Monoclinic TiTaO4 from first principles

This crystal was derived from TiVO4 (C2/m) by replacing V by Ta.

Structure relaxed by r2SCAN in the program VASP. Also run on that structure: the hybrid HSE06 (VASP). Relaxed separately: PBEsol (VASP) and the machine-learned potential CHGNet 0.3.0.

Computing times, on virtual CPUs of a shared Intel Xeon server
Method | k-points | One run
r2SCAN (VASP) | 9×9×5 | not given
r2SCAN (GPAW) | 9×9×5 | 30 min on 8 CPUs
PBEsol (VASP) | 9×9×5 | not given
HSE06 (VASP) | 5×5×3 | not given
CHGNet 0.3.0 | n/a | under 1 s on 1 CPU
PBEsol+DMFT (w2dynamics) | 10×10×6 | not given
One run is the wall time to compute the 12-atom cell from scratch, at fixed geometry with those k-points, plus any analysis of its bands, orbitals and charges, which differs between methods. DMFT's k-points and times are for primitive cells, which can have fewer atoms, and one run covers its bands and all the iterations of its loop.

The density of states is a broadened average over interpolated bands, and can be 20% or more from the value at the Fermi level itself. The spins were started parallel, and another order may lie lower.

{"space_group": "C2/m (No. 12)", "abc_angstrom": [12.685, 3.844, 6.743], "angles": [90, 108.3, 90], "sites": [["O", "4i", 0.0663, 0, 0.855], ["O", "4i", 0.1393, 0, 0.4864], ["O", "4i", 0.2679, 0, 0.1587], ["O", "4i", 0.6374, 0, 0.1831], ["Ti", "4i", 0.0919, 0, 0.1717], ["Ta", "4i", 0.1967, 0, 0.7653]]}

Property | Method and value
Band gap (eV) | r2SCAN gives 0.05, HSE06 gives 0.73, PBEsol gives 0.00
Formation energy (eV/atom) | r2SCAN gives −3.127
Spin moment per atom (μB) | r2SCAN gives 0.17, HSE06 gives 0.17, PBEsol gives 0.07
Volume per atom (Å³) | r2SCAN gives 13.01, CHGNet 0.3.0 gives 13.18
Bulk modulus (GPa) | CHGNet 0.3.0 gives 110
Density of states within 0.4 eV of E_F (states/eV per atom) | PBEsol gives 0.39

The r2SCAN gap is so narrow that the bands may be crossed or inverted. Dynamical mean-field theory (PBEsol+DMFT in w2dynamics; U = 4.6 eV and J = 0.57 eV on Ti d; a static U of 8 eV on O p) describes the paramagnet at 600 K. Such results depend on U and J, and some true Mott insulators stay metals. The paramagnet is a metal whose quasiparticles are damped, so its mass enhancement is rough. It has a mass enhancement of 2.1 and no large unscreened d moment.

A sample of this composition has been made, with a cell that fits P42/mnm (quoted by Hiroi, 2015).

At 0 K, CHGNet 0.3.0 finds no imaginary vibration at the zone centre.